Relaxed structures: CaAl2Te4

In CaAl2Te4, one Al atom in 12 was replaced by Si or Ge. All runs used one cell of 42 atoms, in which the atoms and the lattice relaxed.

CaAl2Te4 (Cccm), relaxed in HSE06 (VASP):
{"group": "Cccm", "cell": {"a": 6.729, "b": 11.495, "c": 11.505}, "sites": [["Al", "8l", 0.0019, 0.2603, 0.5], ["Ca", "4a", 0, 0, 0.25], ["Te", "8k", 0.25, 0.25, 0.3239], ["Te", "8l", 0.2323, 0.0754, 0]]}

Si substituting for Al in CaAl2Te4 (Cccm), 1 in 12, relaxed in r2SCAN (our DFT code):
42
Lattice="-0.0261 11.5563 0 0 0 11.5306 10.1359 5.7552 0" pbc="T T T"
Al 3.374 2.761 0
Al 0.017 3.005 0
Te 4.954 4.889 0
Te 8.584 6.621 0
Te 1.799 6.68 0
Al 6.78 8.538 0
Si 3.366 8.811 0
Te 1.492 10.727 0
Te 8.356 10.671 0
Te 5.15 12.405 0
Al 10.091 14.326 0
Al 6.734 14.538 0
Te 1.692 2.893 2.024
Te 5.079 8.627 2.002
Te 8.418 14.422 2.024
Ca 3.367 5.753 2.887
Ca 10.118 5.76 2.89
Ca 6.752 11.544 2.883
Te 8.412 8.644 3.735
Te 1.682 8.665 3.735
Te 5.042 14.43 3.745
Al 3.384 2.767 5.765
Te 1.79 4.888 5.765
Te 8.561 4.877 5.765
Te 4.939 6.644 5.765
Al 6.744 8.544 5.765
Al 0.001 8.561 5.765
Al 10.106 8.748 5.765
Al 3.351 8.77 5.765
Te 5.161 10.669 5.765
Te 1.543 12.429 5.765
Te 8.322 12.416 5.765
Al 6.724 14.534 5.765
Te 8.412 8.644 7.796
Te 1.682 8.665 7.796
Te 5.042 14.43 7.786
Ca 3.367 5.753 8.643
Ca 10.118 5.76 8.641
Ca 6.752 11.544 8.648
Te 1.692 2.893 9.507
Te 5.079 8.627 9.529
Te 8.418 14.422 9.506

Si substituting for Al in CaAl2Te4 (Cccm), 1 in 12, relaxed in PBEsol (our DFT code):
42
Lattice="-0.0306 11.2844 0 0 0 11.2729 10.0211 5.6156 0" pbc="T T T"
Al 3.335 2.692 0
Al 0.018 2.935 0
Te 4.9 4.839 0
Te 8.486 6.394 0
Te 1.777 6.458 0
Al 6.705 8.335 0
Si 3.32 8.605 0
Te 1.49 10.532 0
Te 8.269 10.485 0
Te 5.087 12.047 0
Al 9.975 13.981 0
Al 6.656 14.198 0
Te 1.671 2.821 2.043
Te 5.01 8.43 2.012
Te 8.321 14.082 2.043
Ca 3.327 5.618 2.823
Ca 10.005 5.619 2.828
Ca 6.67 11.269 2.817
Te 8.306 8.433 3.583
Te 1.662 8.46 3.585
Te 4.981 14.089 3.596
Al 3.346 2.705 5.636
Te 1.757 4.835 5.636
Te 8.459 4.822 5.636
Te 4.885 6.42 5.636
Al 6.662 8.343 5.636
Al 0.001 8.361 5.636
Al 9.982 8.531 5.636
Al 3.309 8.561 5.636
Te 5.093 10.482 5.636
Te 1.529 12.072 5.636
Te 8.232 12.055 5.636
Al 6.644 14.185 5.636
Te 8.306 8.433 7.69
Te 1.662 8.46 7.688
Te 4.981 14.089 7.677
Ca 3.327 5.618 8.45
Ca 10.005 5.619 8.445
Ca 6.67 11.269 8.456
Te 1.671 2.821 9.23
Te 8.321 14.082 9.23
Te 5.01 8.43 9.261

Si substituting for Al in CaAl2Te4 (Cccm), 1 in 12, relaxed in HSE06 (VASP):
42
Lattice="-0.0309 11.4988 0 0 0 11.4766 10.0901 5.7223 0" pbc="T T T"
Al 3.358 2.739 0
Al 0.017 2.992 0
Te 4.926 4.871 0
Te 1.804 6.646 0
Te 8.549 6.573 0
Al 6.749 8.489 0
Si 3.347 8.777 0
Te 8.315 10.624 0
Te 1.48 10.685 0
Te 5.135 12.336 0
Al 10.045 14.247 0
Al 6.705 14.473 0
Te 1.684 2.876 2.024
Te 5.045 8.587 1.995
Te 8.379 14.348 2.026
Ca 3.35 5.722 2.875
Ca 10.073 5.727 2.877
Ca 6.718 11.483 2.867
Te 1.669 8.619 3.707
Te 8.369 8.596 3.704
Te 5.013 14.354 3.716
Al 3.368 2.748 5.738
Te 1.783 4.869 5.738
Te 8.529 4.856 5.738
Te 4.906 6.6 5.738
Al -0.003 8.511 5.738
Al 6.712 8.493 5.738
Al 3.33 8.729 5.738
Al 10.053 8.702 5.738
Te 5.14 10.62 5.738
Te 8.272 12.341 5.738
Te 1.526 12.358 5.738
Al 6.686 14.463 5.738
Te 1.669 8.619 7.77
Te 8.369 8.596 7.772
Te 5.013 14.354 7.761
Ca 3.35 5.722 8.602
Ca 10.073 5.727 8.6
Ca 6.718 11.483 8.609
Te 1.684 2.876 9.452
Te 5.045 8.587 9.481
Te 8.379 14.348 9.45

Ge substituting for Al in CaAl2Te4 (Cccm), 1 in 12, relaxed in r2SCAN (our DFT code):
42
Lattice="-0.0342 11.5528 0 0 0 11.5414 10.1538 5.7462 0" pbc="T T T"
Al 3.371 2.748 0
Al 0.014 3.007 0
Te 4.946 4.879 0
Te 1.748 6.646 0
Te 8.586 6.622 0
Al 6.789 8.538 0
Ge 3.374 8.834 0
Te 1.407 10.747 0
Te 8.371 10.664 0
Te 5.141 12.39 0
Al 10.08 14.298 0
Al 6.725 14.525 0
Te 1.691 2.886 2.025
Te 8.407 14.407 2.026
Te 5.155 8.604 2.052
Ca 3.366 5.759 2.882
Ca 10.124 5.758 2.897
Ca 6.756 11.53 2.888
Te 8.442 8.638 3.747
Te 1.687 8.666 3.739
Te 5.043 14.424 3.751
Al 3.394 2.767 5.771
Te 1.8 4.889 5.771
Te 8.582 4.865 5.771
Te 4.947 6.643 5.771
Al 6.762 8.537 5.771
Al 0.004 8.558 5.771
Al 10.14 8.737 5.771
Al 3.359 8.769 5.771
Te 5.177 10.662 5.771
Te 1.545 12.424 5.771
Te 8.335 12.411 5.771
Al 6.729 14.523 5.771
Te 8.442 8.638 7.794
Te 1.687 8.666 7.802
Te 5.043 14.424 7.791
Ca 10.124 5.758 8.644
Ca 3.366 5.759 8.66
Ca 6.756 11.53 8.654
Te 1.691 2.886 9.517
Te 5.155 8.604 9.49
Te 8.407 14.407 9.515

Ge substituting for Al in CaAl2Te4 (Cccm), 1 in 12, relaxed in PBEsol (our DFT code):
42
Lattice="-0.034 11.2807 0 0 0 11.2838 10.0378 5.6106 0" pbc="T T T"
Al 3.331 2.677 0
Al 0.016 2.935 0
Te 4.89 4.827 0
Te 1.724 6.416 0
Te 8.484 6.401 0
Al 6.71 8.341 0
Ge 3.336 8.618 0
Te 8.285 10.48 0
Te 1.414 10.55 0
Te 5.086 12.033 0
Al 9.972 13.958 0
Al 6.653 14.189 0
Te 1.671 2.813 2.045
Te 8.316 14.074 2.044
Te 5.091 8.402 2.067
Ca 3.324 5.624 2.818
Ca 10.01 5.62 2.835
Ca 6.679 11.262 2.823
Te 5.018 2.805 3.602
Te 8.336 8.433 3.597
Te 1.67 8.464 3.589
Al 3.355 2.704 5.642
Te 1.768 4.837 5.642
Te 8.477 4.815 5.642
Te 4.893 6.423 5.642
Al 6.679 8.34 5.642
Al 0.007 8.36 5.642
Al 10.017 8.525 5.642
Al 3.318 8.564 5.642
Te 5.109 10.48 5.642
Te 1.534 12.065 5.642
Te 8.247 12.054 5.642
Al 6.65 14.179 5.642
Te 5.018 2.805 7.682
Te 8.336 8.433 7.687
Te 1.67 8.464 7.695
Ca 10.01 5.62 8.449
Ca 3.324 5.624 8.466
Ca 6.679 11.262 8.461
Te 1.671 2.813 9.239
Te 5.091 8.402 9.216
Te 8.316 14.074 9.24

Ge substituting for Al in CaAl2Te4 (Cccm), 1 in 12, relaxed in HSE06 (VASP):
42
Lattice="-0.0348 11.4941 0 0 0 11.4861 10.1132 5.7163 0" pbc="T T T"
Al 3.357 2.726 0
Al 0.016 2.996 0
Te 4.921 4.86 0
Te 1.749 6.605 0
Te 8.557 6.581 0
Al 6.76 8.492 0
Ge 3.361 8.796 0
Te 8.334 10.619 0
Te 1.398 10.702 0
Te 5.133 12.322 0
Al 10.042 14.221 0
Al 6.703 14.46 0
Te 1.685 2.869 2.026
Te 8.375 14.337 2.027
Te 5.131 8.564 2.051
Ca 3.351 5.728 2.869
Ca 10.082 5.728 2.884
Ca 6.731 11.472 2.873
Te 1.678 8.621 3.711
Te 8.405 8.592 3.717
Te 5.022 14.348 3.721
Al 3.381 2.745 5.743
Te 8.554 4.847 5.743
Te 1.798 4.869 5.743
Te 4.916 6.6 5.743
Al 0.004 8.508 5.743
Al 6.734 8.485 5.743
Al 3.342 8.73 5.743
Al 10.094 8.695 5.743
Te 5.162 10.614 5.743
Te 8.293 12.339 5.743
Te 1.531 12.351 5.743
Al 6.699 14.454 5.743
Te 1.678 8.621 7.775
Te 8.405 8.592 7.769
Te 5.022 14.348 7.765
Ca 3.351 5.728 8.617
Ca 10.082 5.728 8.602
Ca 6.731 11.472 8.613
Te 5.131 8.564 9.435
Te 1.685 2.869 9.46
Te 8.375 14.337 9.459
